Relaxed structures: Mn4Ru8SbAs3

A uniaxial stress strained Mn4Ru8SbAs3 along [001]. Positive strain is tensile. The atoms and the rest of the lattice relaxed, so that the only stress is the imposed one.

Mn4Ru8SbAs3 (Pm-3m), spin-polarized, relaxed in BEEF-vdW (VASP):
{"group": "Pm-3m", "cell": {"a": 6.101}, "sites": [["As", "3c", 0, 0.5, 0.5], ["Mn", "1b", 0.5, 0.5, 0.5], ["Mn", "3d", 0, 0, 0.5], ["Ru", "8g", 0.2555, 0.2555, 0.2555], ["Sb", "1a", 0, 0, 0]]}

Mn4Ru8SbAs3 (Pm-3m), spin-polarized, relaxed in r2SCAN (VASP):
{"group": "Pm-3m", "cell": {"a": 6.055}, "sites": [["As", "3c", 0, 0.5, 0.5], ["Mn", "1b", 0.5, 0.5, 0.5], ["Mn", "3d", 0, 0, 0.5], ["Ru", "8g", 0.2553, 0.2553, 0.2553], ["Sb", "1a", 0, 0, 0]]}

Mn4Ru8SbAs3 (Pm-3m), -0.75% uniaxial strain along [001], spin-polarized, relaxed in PBEsol (VASP):
{"group": "P4/mmm", "cell": {"a": 6.028, "c": 5.967}, "sites": [["As", "1c", 0.5, 0.5, 0], ["As", "2e", 0, 0.5, 0.5], ["Mn", "1b", 0, 0, 0.5], ["Mn", "1d", 0.5, 0.5, 0.5], ["Mn", "2f", 0, 0.5, 0], ["Ru", "8r", 0.2559, 0.2559, 0.2555], ["Sb", "1a", 0, 0, 0]]}

Mn4Ru8SbAs3 (Pm-3m), -0.75% uniaxial strain along [001], spin-polarized, relaxed in BEEF-vdW (VASP):
{"group": "P4/mmm", "cell": {"a": 6.116, "c": 6.055}, "sites": [["As", "1c", 0.5, 0.5, 0], ["As", "2e", 0, 0.5, 0.5], ["Mn", "1b", 0, 0, 0.5], ["Mn", "1d", 0.5, 0.5, 0.5], ["Mn", "2f", 0, 0.5, 0], ["Ru", "8r", 0.2556, 0.2556, 0.2552], ["Sb", "1a", 0, 0, 0]]}

Mn4Ru8SbAs3 (Pm-3m), -0.75% uniaxial strain along [001], spin-polarized, relaxed in r2SCAN (VASP):
{"group": "P4/mmm", "cell": {"a": 6.069, "c": 6.009}, "sites": [["As", "1c", 0.5, 0.5, 0], ["As", "2e", 0, 0.5, 0.5], ["Mn", "1b", 0, 0, 0.5], ["Mn", "1d", 0.5, 0.5, 0.5], ["Mn", "2f", 0, 0.5, 0], ["Ru", "8r", 0.2555, 0.2555, 0.2551], ["Sb", "1a", 0, 0, 0]]}

Mn4Ru8SbAs3 (Pm-3m), -1.5% uniaxial strain along [001], spin-polarized, relaxed in PBEsol (VASP):
{"group": "P4/mmm", "cell": {"a": 6.043, "c": 5.922}, "sites": [["As", "1c", 0.5, 0.5, 0], ["As", "2e", 0, 0.5, 0.5], ["Mn", "1b", 0, 0, 0.5], ["Mn", "1d", 0.5, 0.5, 0.5], ["Mn", "2f", 0, 0.5, 0], ["Ru", "8r", 0.256, 0.256, 0.2552], ["Sb", "1a", 0, 0, 0]]}

Mn4Ru8SbAs3 (Pm-3m), -1.5% uniaxial strain along [001], spin-polarized, relaxed in BEEF-vdW (VASP):
{"group": "P4/mmm", "cell": {"a": 6.131, "c": 6.009}, "sites": [["As", "1c", 0.5, 0.5, 0], ["As", "2e", 0, 0.5, 0.5], ["Mn", "1b", 0, 0, 0.5], ["Mn", "1d", 0.5, 0.5, 0.5], ["Mn", "2f", 0, 0.5, 0], ["Ru", "8r", 0.2557, 0.2557, 0.255], ["Sb", "1a", 0, 0, 0]]}

Mn4Ru8SbAs3 (Pm-3m), -1.5% uniaxial strain along [001], spin-polarized, relaxed in r2SCAN (VASP):
{"group": "P4/mmm", "cell": {"a": 6.084, "c": 5.964}, "sites": [["As", "1c", 0.5, 0.5, 0], ["As", "2e", 0, 0.5, 0.5], ["Mn", "1b", 0, 0, 0.5], ["Mn", "1d", 0.5, 0.5, 0.5], ["Mn", "2f", 0, 0.5, 0], ["Ru", "8r", 0.2556, 0.2556, 0.2549], ["Sb", "1a", 0, 0, 0]]}

Mn4Ru8SbAs3 (Pm-3m), -2.25% uniaxial strain along [001], spin-polarized, relaxed in PBEsol (VASP):
{"group": "P4/mmm", "cell": {"a": 6.059, "c": 5.877}, "sites": [["As", "1c", 0.5, 0.5, 0], ["As", "2e", 0, 0.5, 0.5], ["Mn", "1b", 0, 0, 0.5], ["Mn", "1d", 0.5, 0.5, 0.5], ["Mn", "2f", 0, 0.5, 0], ["Ru", "8r", 0.2561, 0.2561, 0.255], ["Sb", "1a", 0, 0, 0]]}

Mn4Ru8SbAs3 (Pm-3m), -2.25% uniaxial strain along [001], spin-polarized, relaxed in BEEF-vdW (VASP):
{"group": "P4/mmm", "cell": {"a": 6.147, "c": 5.964}, "sites": [["As", "1c", 0.5, 0.5, 0], ["As", "2e", 0, 0.5, 0.5], ["Mn", "1b", 0, 0, 0.5], ["Mn", "1d", 0.5, 0.5, 0.5], ["Mn", "2f", 0, 0.5, 0], ["Ru", "8r", 0.2559, 0.2559, 0.2547], ["Sb", "1a", 0, 0, 0]]}

Mn4Ru8SbAs3 (Pm-3m), -2.25% uniaxial strain along [001], spin-polarized, relaxed in r2SCAN (VASP):
{"group": "P4/mmm", "cell": {"a": 6.099, "c": 5.918}, "sites": [["As", "1c", 0.5, 0.5, 0], ["As", "2e", 0, 0.5, 0.5], ["Mn", "1b", 0, 0, 0.5], ["Mn", "1d", 0.5, 0.5, 0.5], ["Mn", "2f", 0, 0.5, 0], ["Ru", "8r", 0.2557, 0.2557, 0.2546], ["Sb", "1a", 0, 0, 0]]}

Mn4Ru8SbAs3 (Pm-3m), -2.25% uniaxial strain along [001], other dimensions held, spin-polarized, relaxed in PBEsol (VASP):
{"group": "P4/mmm", "cell": {"a": 6.012, "c": 5.877}, "sites": [["As", "1c", 0.5, 0.5, 0], ["As", "2e", 0, 0.5, 0.5], ["Mn", "1b", 0, 0, 0.5], ["Mn", "1d", 0.5, 0.5, 0.5], ["Mn", "2f", 0, 0.5, 0], ["Ru", "8r", 0.256, 0.256, 0.2551], ["Sb", "1a", 0, 0, 0]]}

Mn4Ru8SbAs3 (Pm-3m), -2.25% uniaxial strain along [001], other dimensions held, spin-polarized, relaxed in BEEF-vdW (VASP):
{"group": "P4/mmm", "cell": {"a": 6.101, "c": 5.964}, "sites": [["As", "1c", 0.5, 0.5, 0], ["As", "2e", 0, 0.5, 0.5], ["Mn", "1b", 0, 0, 0.5], ["Mn", "1d", 0.5, 0.5, 0.5], ["Mn", "2f", 0, 0.5, 0], ["Ru", "8r", 0.2557, 0.2557, 0.2549], ["Sb", "1a", 0, 0, 0]]}

Mn4Ru8SbAs3 (Pm-3m), -2.25% uniaxial strain along [001], other dimensions held, spin-polarized, relaxed in r2SCAN (VASP):
{"group": "P4/mmm", "cell": {"a": 6.054, "c": 5.918}, "sites": [["As", "1c", 0.5, 0.5, 0], ["As", "2e", 0, 0.5, 0.5], ["Mn", "1b", 0, 0, 0.5], ["Mn", "1d", 0.5, 0.5, 0.5], ["Mn", "2f", 0, 0.5, 0], ["Ru", "8r", 0.2556, 0.2556, 0.2548], ["Sb", "1a", 0, 0, 0]]}
